Cd2Be2SSe3 (Amm2)

Cd2Be2SSe3 was built from Cd2Zn2SSe3 (Amm2; itself made from CdZnSe2 by substitution) by replacing Zn by Be.

Method
Our DFT code relaxed the cell in HSE06, with our DFT code's soft PAW datasets, plane waves to 420 eV, Gaussian smearing of 0.02 eV, and energies, forces and stresses corrected to twice the k-points along each axis by r2SCAN's change. A copy was also relaxed with r2SCAN (our DFT code) and the machine-learned potential PET-MAD-S 1.6.

Computing times, on virtual CPUs of a shared Intel Xeon server
Method | k-points | One run
HSE06 (our DFT code) | 4×3×3 | 2.7 min on 1 CPU
r2SCAN (our DFT code) | 6×4×4 | 1.7 min on 1 CPU
r2SCAN+D3(BJ) (VASP) | 6×4×4 | not given
PET-MAD-S 1.6 | n/a | under 1 s on 1 CPU
One run is the wall time to compute the 8-atom cell from scratch, at fixed geometry with those k-points, plus any analysis of its bands, orbitals and charges, which differs between methods. Semilocal runs correct the energies, forces and stresses of HSE06 (our DFT code) for a coarse k-mesh, and a single run's time leaves them out.

The formation energy's elemental references include the S8 molecule. The HSE06 k-mesh is coarse, which can put its gap about 0.05 eV off.

Structure
data_Cd2Be2SSe3
_symmetry_space_group_name_H-M 'Amm2'
_symmetry_Int_Tables_number 38
_cell_length_a 3.84
_cell_length_b 7.763
_cell_length_c 11.6
_cell_angle_alpha 90
_cell_angle_beta 90
_cell_angle_gamma 90
loop_
_atom_site_label
_atom_site_fract_x
_atom_site_fract_y
_atom_site_fract_z
S1 0 0 0.4004
Be1 0.5 0 0.0003
Be2 0.5 0 0.4944
Se1 0 0 0.8975
Se2 0.5 0.2499 0.1002
Cd1 0 0.2428 0.2534

Properties
Property | Method and value
Band gap (eV) | HSE06 gives 2.47, r2SCAN gives 2.01
Formation energy (eV/atom) | HSE06 gives −0.790, r2SCAN gives −0.806, PET-MAD-S 1.6 gives −0.824
Volume per atom (Å³) | HSE06 gives 21.61, r2SCAN gives 21.66, PET-MAD-S 1.6 gives 21.60
Bulk modulus (GPa) | PET-MAD-S 1.6 gives 64

In HSE06 the gap is direct. LDA in the program GPAW disagrees on the band gap, giving 1.29 eV. All-electron LDA in the program FLEUR disagrees on the band gap, giving 1.30 eV.

Stability
At 0 K, HSE06 finds no imaginary vibration at the zone centre.